Relaxed structures: CoBr2

In CoBr2, every Br atom was replaced by Cl or I. Each began in the structure of CoBr2, and the atoms and the lattice relaxed within its symmetry.

CoBr2 (P-3m1), spin-polarized, relaxed in LDA (SIESTA):
{"group": "P-3m1", "cell": {"a": 3.55, "c": 5.855}, "sites": [["Br", "2d", "1/3", "2/3", 0.2429], ["Co", "1a", 0, 0, 0]]}

CoCl2 (P-3m1), spin-polarized, relaxed in rev-vdW-DF2 (VASP):
{"group": "P-3m1", "cell": {"a": 3.475, "c": 5.676}, "sites": [["Cl", "2d", "1/3", "2/3", 0.2363], ["Co", "1a", 0, 0, 0]]}

CoI2 (P-3m1), spin-polarized, relaxed in r2SCAN+rVV10 (VASP) (doubtful):
{"group": "P-3m1", "cell": {"a": 3.92, "c": 6.649}, "sites": [["Co", "1a", 0, 0, 0], ["I", "2d", "1/3", "2/3", 0.2366]]}

CoI2 (P-3m1), spin-polarized, relaxed in LDA (SIESTA):
{"group": "P-3m1", "cell": {"a": 3.797, "c": 5.916}, "sites": [["Co", "1a", 0, 0, 0], ["I", "2d", "1/3", "2/3", 0.2379]]}

CoCl2 (P-3m1), held on the lattice of CoBr2, spin-polarized, relaxed in rev-vdW-DF2 (VASP):
{"group": "P-3m1", "cell": {"a": 3.678, "c": 6.054}, "sites": [["Cl", "2d", "1/3", "2/3", 0.2093], ["Co", "1a", 0, 0, 0]]}
